Relaxed structures: Y2C2IBr

Sheets with different numbers of (001) layers were taken from layered Y2C2IBr, stacked as in the bulk. Indices refer to the conventional cell of the ordered crystal (Cm). Each sheet stands free in vacuum, and its atoms and in-plane lattice relaxed.

A sheet of Y2C2IBr (Cm), 1 layer, relaxed in PBE+D3(BJ) (VASP):
6
Lattice="3.8109 0 0 -1.9054 3.5337 0 0 0 19.8097" pbc="T T F"
Br 1.905 2.026 6.496
Y 0 0.913 8.356
C 0 2.98 9.418
C 1.905 0.566 10.137
Y 1.905 2.634 11.199
I 0 1.483 13.316

A sheet of Y2C2IBr (Cm), 2 layers, relaxed in PBE+D3(BJ) (VASP):
12
Lattice="3.8091 0 0 -1.9046 3.5337 0 0 0 29.9115" pbc="T T F"
Br 1.905 2.014 6.5
Y 0 0.901 8.36
C 0 2.968 9.422
C 1.905 0.555 10.14
Y 1.905 2.623 11.203
I 0 1.472 13.311
Br 1.905 2.81 16.601
Y 0 1.696 18.457
C 1.905 0.229 19.516
C 1.905 1.35 20.234
Y 1.905 3.417 21.295
I 0 2.266 23.412
